Crystal record: Pd4SnPb (Pmn21)

This crystal was derived from Pd2Sn (Pnma) by replacing 50% of the Sn by Pb in an ordered pattern.

Method
Structure relaxed by PBEsol in the program VASP. Relaxed separately: the machine-learned potential PET-MAD-S 1.6.

Computing times, on virtual CPUs of a shared Intel Xeon server
Method | k-points | One run
PBEsol (VASP) | 6×8×4 | 2.1 min on 4 CPUs
r2SCAN (VASP) | 6×8×4 | 2.5 min on 8 CPUs
mBEEF (VASP) | 6×8×4 | 3.6 min on 8 CPUs
PET-MAD-S 1.6 | n/a | under 1 s on 1 CPU
One run is the wall time to compute the 12-atom cell from scratch, at fixed geometry with those k-points, plus any analysis of its bands, orbitals and charges, which differs between methods.

The density of states is a broadened average over interpolated bands, and can be 20% or more from the value at the Fermi level itself.

Structure
Orthorhombic, Pmn21 (No. 31), with a = 4.195 Å, b = 5.791 Å, c = 8.399 Å
Pd 2a (0, 0.816, 0.783), 2a (0, 0.329, 0.722), 2a (0, 0.894, 0.430), 2a (0, 0.416, 0.067)
Pb 2a (0, 0.942, 0.106)
Sn 2a (0, 0.436, 0.392)

Stability
At 0 K, PET-MAD-S 1.6 finds no imaginary vibration in a supercell of 48 atoms. Its PBEsol energy of mixing from Pd2Sn and Pd2Pb in the Pnma structure is +10 meV/atom.

Properties
Formation energy (eV/atom): PBEsol gives −0.395, PET-MAD-S 1.6 gives −0.396
Volume per atom (Å³): PBEsol gives 17.01, PET-MAD-S 1.6 gives 17.46
Bulk modulus (GPa): PET-MAD-S 1.6 gives 110
Density of states within 0.4 eV of E_F (states/eV per atom): PBEsol gives 0.41

It has no band gap in PBEsol, and the states at the Fermi level are mainly Pd d.